Relaxed structures: MgMo5Se8

In MgMo5Se8, every Se atom was replaced by S or Te. Each began in the structure of MgMo5Se8, and the atoms and the lattice relaxed within its symmetry.

MgMo5Se8 (F-43m), relaxed in r2SCAN (our DFT code):
{"group": "F-43m", "cell": {"a": 10.649}, "sites": [["Mg", "4a", 0, 0, 0], ["Mo", "4c", 0.25, 0.25, 0.25], ["Mo", "16e", 0.1038, 0.1038, 0.6038], ["Se", "16e", 0.124, 0.124, 0.376], ["Se", "16e", 0.139, 0.139, 0.861]]}

MgMo5Se8 (F-43m), relaxed in vdW-DF3-opt1 (Quantum ESPRESSO):
{"group": "F-43m", "cell": {"a": 10.61}, "sites": [["Mg", "4a", 0, 0, 0], ["Mo", "4c", 0.25, 0.25, 0.25], ["Mo", "16e", 0.1044, 0.1044, 0.6044], ["Se", "16e", 0.1243, 0.1243, 0.3757], ["Se", "16e", 0.14, 0.14, 0.86]]}

MgMo5Se8 (F-43m), relaxed in AM05 (VASP):
{"group": "F-43m", "cell": {"a": 10.567}, "sites": [["Mg", "4a", 0, 0, 0], ["Mo", "4c", 0.25, 0.25, 0.25], ["Mo", "16e", 0.104, 0.104, 0.604], ["Se", "16e", 0.1242, 0.1242, 0.3758], ["Se", "16e", 0.1408, 0.1408, 0.8592]]}

MgMo5Se8 (F-43m), relaxed in r2SCAN+SOC (our DFT code):
{"group": "F-43m", "cell": {"a": 10.651}, "sites": [["Mg", "4a", 0, 0, 0], ["Mo", "4c", 0.25, 0.25, 0.25], ["Mo", "16e", 0.1038, 0.1038, 0.6038], ["Se", "16e", 0.124, 0.124, 0.376], ["Se", "16e", 0.139, 0.139, 0.861]]}

MgMo5Se8 (F-43m), relaxed in B1WC (VASP):
{"group": "F-43m", "cell": {"a": 10.533}, "sites": [["Mg", "4a", 0, 0, 0], ["Mo", "4c", 0.25, 0.25, 0.25], ["Mo", "16e", 0.104, 0.104, 0.604], ["Se", "16e", 0.1239, 0.1239, 0.3761], ["Se", "16e", 0.1402, 0.1402, 0.8598]]}

MgMo5Se8 (F-43m), relaxed in HSE06 (VASP):
{"group": "F-43m", "cell": {"a": 10.594}, "sites": [["Mg", "4a", 0, 0, 0], ["Mo", "4c", 0.25, 0.25, 0.25], ["Mo", "16e", 0.1035, 0.1035, 0.6035], ["Se", "16e", 0.1234, 0.1234, 0.3766], ["Se", "16e", 0.1398, 0.1398, 0.8602]]}

MgMo5S8 (F-43m), relaxed in PBEsol (our DFT code):
{"group": "F-43m", "cell": {"a": 10.045}, "sites": [["Mg", "4a", 0, 0, 0], ["Mo", "4c", 0.25, 0.25, 0.25], ["Mo", "16e", 0.1051, 0.1051, 0.6051], ["S", "16e", 0.1238, 0.1238, 0.3762], ["S", "16e", 0.1401, 0.1401, 0.8599]]}

MgMo5S8 (F-43m), relaxed in AM05 (VASP):
{"group": "F-43m", "cell": {"a": 10.037}, "sites": [["Mg", "4a", 0, 0, 0], ["Mo", "4c", 0.25, 0.25, 0.25], ["Mo", "16e", 0.1048, 0.1048, 0.6048], ["S", "16e", 0.1238, 0.1238, 0.3762], ["S", "16e", 0.1402, 0.1402, 0.8598]]}

MgMo5S8 (F-43m), relaxed in r2SCAN+SOC (our DFT code):
{"group": "F-43m", "cell": {"a": 10.122}, "sites": [["Mg", "4a", 0, 0, 0], ["Mo", "4c", 0.25, 0.25, 0.25], ["Mo", "16e", 0.1046, 0.1046, 0.6046], ["S", "16e", 0.1235, 0.1235, 0.3765], ["S", "16e", 0.1386, 0.1386, 0.8614]]}

MgMo5S8 (F-43m), relaxed in HSE06 (VASP):
{"group": "F-43m", "cell": {"a": 10.067}, "sites": [["Mg", "4a", 0, 0, 0], ["Mo", "4c", 0.25, 0.25, 0.25], ["Mo", "16e", 0.1043, 0.1043, 0.6043], ["S", "16e", 0.123, 0.123, 0.377], ["S", "16e", 0.1392, 0.1392, 0.8608]]}

MgMo5Te8 (F-43m), relaxed in PBEsol (our DFT code):
{"group": "F-43m", "cell": {"a": 11.338}, "sites": [["Mg", "4a", 0, 0, 0], ["Mo", "4c", 0.25, 0.25, 0.25], ["Mo", "16e", 0.1047, 0.1047, 0.6047], ["Te", "16e", 0.1244, 0.1244, 0.3756], ["Te", "16e", 0.142, 0.142, 0.858]]}

MgMo5Te8 (F-43m), relaxed in vdW-DF3-opt1 (Quantum ESPRESSO):
{"group": "F-43m", "cell": {"a": 11.421}, "sites": [["Mg", "4a", 0, 0, 0], ["Mo", "4c", 0.25, 0.25, 0.25], ["Mo", "16e", 0.1052, 0.1052, 0.6052], ["Te", "16e", 0.1241, 0.1241, 0.3759], ["Te", "16e", 0.1413, 0.1413, 0.8587]]}

MgMo5Te8 (F-43m), relaxed in AM05 (VASP):
{"group": "F-43m", "cell": {"a": 11.335}, "sites": [["Mg", "4a", 0, 0, 0], ["Mo", "4c", 0.25, 0.25, 0.25], ["Mo", "16e", 0.1043, 0.1043, 0.6043], ["Te", "16e", 0.1244, 0.1244, 0.3756], ["Te", "16e", 0.1422, 0.1422, 0.8578]]}

MgMo5Te8 (F-43m), relaxed in r2SCAN+SOC (our DFT code):
{"group": "F-43m", "cell": {"a": 11.451}, "sites": [["Mg", "4a", 0, 0, 0], ["Mo", "4c", 0.25, 0.25, 0.25], ["Mo", "16e", 0.1038, 0.1038, 0.6038], ["Te", "16e", 0.124, 0.124, 0.376], ["Te", "16e", 0.1404, 0.1404, 0.8596]]}

MgMo5Te8 (F-43m), relaxed in B1WC (VASP):
{"group": "F-43m", "cell": {"a": 11.3}, "sites": [["Mg", "4a", 0, 0, 0], ["Mo", "4c", 0.25, 0.25, 0.25], ["Mo", "16e", 0.1041, 0.1041, 0.6041], ["Te", "16e", 0.1239, 0.1239, 0.3761], ["Te", "16e", 0.1415, 0.1415, 0.8585]]}

MgMo5Te8 (F-43m), relaxed in HSE06 (VASP):
{"group": "F-43m", "cell": {"a": 11.375}, "sites": [["Mg", "4a", 0, 0, 0], ["Mo", "4c", 0.25, 0.25, 0.25], ["Mo", "16e", 0.1035, 0.1035, 0.6035], ["Te", "16e", 0.1234, 0.1234, 0.3766], ["Te", "16e", 0.1412, 0.1412, 0.8588]]}

MgMo5S8 (F-43m), held on the lattice of MgMo5Se8, relaxed in r2SCAN (our DFT code):
{"group": "F-43m", "cell": {"a": 10.65}, "sites": [["Mg", "4a", 0, 0, 0], ["Mo", "4c", 0.25, 0.25, 0.25], ["Mo", "16e", 0.1009, 0.1009, 0.6009], ["S", "16e", 0.1219, 0.1219, 0.3781], ["S", "16e", 0.1391, 0.1391, 0.8609]]}

MgMo5S8 (F-43m), held on the lattice of MgMo5Se8, relaxed in PBEsol (our DFT code):
{"group": "F-43m", "cell": {"a": 10.569}, "sites": [["Mg", "4a", 0, 0, 0], ["Mo", "4c", 0.25, 0.25, 0.25], ["Mo", "16e", 0.1017, 0.1017, 0.6017], ["S", "16e", 0.1223, 0.1223, 0.3777], ["S", "16e", 0.1413, 0.1413, 0.8587]]}

MgMo5S8 (F-43m), held on the lattice of MgMo5Se8, relaxed in AM05 (VASP):
{"group": "F-43m", "cell": {"a": 10.567}, "sites": [["Mg", "4a", 0, 0, 0], ["Mo", "4c", 0.25, 0.25, 0.25], ["Mo", "16e", 0.1012, 0.1012, 0.6012], ["S", "16e", 0.1221, 0.1221, 0.3779], ["S", "16e", 0.1411, 0.1411, 0.8589]]}

MgMo5S8 (F-43m), held on the lattice of MgMo5Se8, relaxed in r2SCAN+SOC (our DFT code):
{"group": "F-43m", "cell": {"a": 10.652}, "sites": [["Mg", "4a", 0, 0, 0], ["Mo", "4c", 0.25, 0.25, 0.25], ["Mo", "16e", 0.1009, 0.1009, 0.6009], ["S", "16e", 0.1219, 0.1219, 0.3781], ["S", "16e", 0.1391, 0.1391, 0.8609]]}

MgMo5S8 (F-43m), held on the lattice of MgMo5Se8, relaxed in HSE06 (VASP):
{"group": "F-43m", "cell": {"a": 10.594}, "sites": [["Mg", "4a", 0, 0, 0], ["Mo", "4c", 0.25, 0.25, 0.25], ["Mo", "16e", 0.1007, 0.1007, 0.6007], ["S", "16e", 0.121, 0.121, 0.379], ["S", "16e", 0.1396, 0.1396, 0.8604]]}
